Magnetic moments of Li4Ag2CoO4 (P42/nmc)

The starting structure is that of Li6ZnO4 (P42/nmc), with Zn replaced by Co, and the Li on one of its sites replaced by Ag.

VASP relaxed the atoms and the lattice in PBE+U, with PBE PAW potentials (Li_sv, O, Co, Ag), a 520 eV cutoff, Gaussian smearing of 0.05 eV, U = 3.32 eV on Co d and 3×3×4 k-points along the computed cell's own vectors. r2SCAN was run once at that geometry, with no U, from the same starting spins. The spins are collinear and spin–orbit coupling is left out, so no moment has an orbital part. An atom's moment is the part within a sphere round it, so the atoms' moments needn't add up to the cell's. In a test, such moments on V to Ni lay typically 0.2 to 0.4 μB from measured ordered moments. In a test, a search of spin orders like the one below ended with antiparallel spins for three in four known antiferromagnets, and with parallel ones for seven in eight ferromagnets.

Computing times, on virtual CPUs of a shared server
Method | k-points | Work | Runs | Total CPU time
PBE+U (VASP) | 3×3×4 | 1 cell of 22 atoms, relaxed | 3 | 18 min
r2SCAN (VASP) | 3×3×4 | 1 cell of 22 atoms, fixed geometry | 1 | 14 min
A total includes any relaxation, mostly from another method's geometry, and further runs for band edges, spin states, other properties or references, whose cells and meshes can differ.

A machine-learned potential finds that the relaxed structure, once disturbed, distorts and gains about 29 meV per atom or more. The atoms moved far, or the cell changed much in shape, as it relaxed. So its bonds may not be those of the starting structure. The PBE+U formation energy is against the pure elements, each relaxed by the same method but with no U on Co. It includes the fitted corrections of Wang et al. (2021) that the Materials Project uses: −0.687 eV for each O and −1.638 eV for each Co. In a test on known compounds, such values lay typically 0.05 eV per atom from measured enthalpies, and over 0.18 in one case of ten. It doesn't show whether the crystal is stable against other compounds.

The crystal is tetragonal, P42/nmc (No. 137, origin choice 1), with a = 7.036 Å, c = 5.459 Å. These and the sites are of the conventional cell, and the computed one has 22 atoms.

Element | Site | Position | Spin moment in PBE+U (μB) | Spin moment in r2SCAN (μB)
Li | 8f | 0.1956, 0.1956, 0 | 0.00 | 0.00
O | 8g | 0.2069, 0, 0.2506 | 0.05 | 0.06
Co | 2b | 0, 0, 1/2 | 2.66 | 2.60
Ag | 4d | 0, 1/2, 0.2339 | 0.02 | 0.02

Net spin moment of the 22-atom cell: PBE+U gives 6.00 μB, r2SCAN gives 6.00 μB
Formation energy: PBE+U gives −1.389 eV/atom
Volume: PBE+U gives 12.28 Å³ per atom

In PBE+U the state given has parallel spins, and a gap at the computed k-points. Its spins started with sizes of 4 μB on Co. The crystal was first relaxed from a start with parallel spins, and one other pattern of signs was then tried at that geometry. The first state is the one given. The other had antiparallel spins that cancel, and lay 2 meV per atom of Co above it. So small a difference leaves the true order open. The relaxation kept the symmetry of the atoms and their starting spins. Any distortions of under 0.02 Å were then averaged out.